Relaxed structures: CaH2

Biaxial strain was applied to CaH2 in the (010) plane. Positive strain is tensile. The atoms and the rest of the lattice relaxed, so that the only stress is the imposed one.

CaH2 (Pnma), relaxed in PBE:
{"group": "Pnma", "cell": {"a": 5.902, "b": 3.571, "c": 6.766}, "sites": [["Ca", "4c", 0.2392, 0.25, 0.8898], ["H", "4c", 0.0257, 0.75, 0.677], ["H", "4c", 0.1444, 0.75, 0.0725]]}

CaH2 (Pnma), -0.8% biaxial strain in the (010) plane, relaxed in PBE:
{"group": "Pnma", "cell": {"a": 5.854, "b": 3.587, "c": 6.711}, "sites": [["Ca", "4c", 0.2394, 0.25, 0.8911], ["H", "4c", 0.0248, 0.75, 0.6786], ["H", "4c", 0.1455, 0.75, 0.0726]]}

CaH2 (Pnma), -1.6% biaxial strain in the (010) plane, relaxed in PBE:
{"group": "Pnma", "cell": {"a": 5.807, "b": 3.604, "c": 6.657}, "sites": [["Ca", "4c", 0.2396, 0.25, 0.8926], ["H", "4c", 0.0237, 0.75, 0.6803], ["H", "4c", 0.1468, 0.75, 0.0728]]}

CaH2 (Pnma), -2.4% biaxial strain in the (010) plane, relaxed in PBE:
{"group": "Pnma", "cell": {"a": 5.76, "b": 3.622, "c": 6.603}, "sites": [["Ca", "4c", 0.2397, 0.25, 0.8942], ["H", "4c", 0.0224, 0.75, 0.6823], ["H", "4c", 0.1484, 0.75, 0.0731]]}

CaH2 (Pnma), -2.4% biaxial strain in the (010) plane, other dimensions held, relaxed in PBE:
{"group": "Pnma", "cell": {"a": 5.76, "b": 3.571, "c": 6.603}, "sites": [["Ca", "4c", 0.2398, 0.25, 0.8921], ["H", "4c", 0.0238, 0.75, 0.6816], ["H", "4c", 0.1474, 0.75, 0.0725]]}
